Magnetic moments of Dy4Rh6CoSi6 (Im-3m)

The starting structure is that of Lu4Rh7Ge6 (Im-3m), with Lu replaced by Dy, the Rh on one of its sites replaced by Co, and Ge replaced by Si.

VASP relaxed the atoms and the lattice in PBE, with PBE PAW potentials (Si, Co, Rh_pv, Dy_3), a 520 eV cutoff, Gaussian smearing of 0.1 eV and 5×5×5 k-points along the computed cell's own vectors. The spins are collinear and spin–orbit coupling is left out, so no moment has an orbital part. An atom's moment is the part within a sphere round it, so the atoms' moments needn't add up to the cell's.

Computing times, on virtual CPUs of a shared Intel Xeon server
Method | k-points | Work | Runs | Total CPU time
PBE (VASP) | 5×5×5 | 1 cell of 17 atoms, relaxed | 1 | 14 min
A total includes any relaxation, mostly from another method's geometry, and further runs for band edges, spin states, other properties or references, whose cells and meshes can differ.

The 4f electrons of Dy are frozen in the core, as in Dy³⁺, so no computed moment includes theirs. By Hund's rules the free ion has 10 μB, from spin and orbit together, and a crystal's field can lower that. The PBE formation energy is against the pure elements, each relaxed by the same method, and has no fitted corrections. In a test on known compounds, such values lay typically 0.05 eV per atom from measured enthalpies, and over 0.18 in one case of ten. It doesn't show whether the crystal is stable against other compounds.

The crystal is cubic (Im-3m). Its 17-atom cell in POSCAR format:
Dy4Rh6CoSi6
1.0
-4.1377 4.1377 4.1377
4.1377 -4.1377 4.1377
4.1377 4.1377 -4.1377
Si Co Rh Dy
6 1 6 4
Direct
0.6708 0 0.6708
0.6708 0.6708 0
0.3292 0.3292 0
0 0.6708 0.6708
0 0.3292 0.3292
0.3292 0 0.3292
0 0 0
0.75 0.5 0.25
0.5 0.25 0.75
0.75 0.25 0.5
0.25 0.75 0.5
0.25 0.5 0.75
0.5 0.75 0.25
0.5 0.5 0.5
0 0.5 0
0.5 0 0
0 0 0.5

Spin moments in μB, without the 4f electrons of Dy, in the same order of atoms:
PBE: 0.00 0.00 0.00 0.00 0.00 0.00 0.50 0.00 0.00 0.00 0.00 0.00 0.00 0.01 0.01 0.01 0.01

Property | Method and value
Net spin moment of the 17-atom cell, without the 4f electrons of Dy | PBE gives 0.45 μB
Formation energy | PBE gives −0.936 eV/atom
Volume | PBE gives 16.67 Å³ per atom

In PBE the state given has parallel spins, and no gap or one of under 0.1 eV. Its spins started with sizes of 2.5 μB on Co. The crystal was relaxed from a start with parallel spins. No other order was tried, so the true one is left open. The relaxation kept the symmetry of the atoms and their starting spins. Any distortions of under 0.02 Å were then averaged out.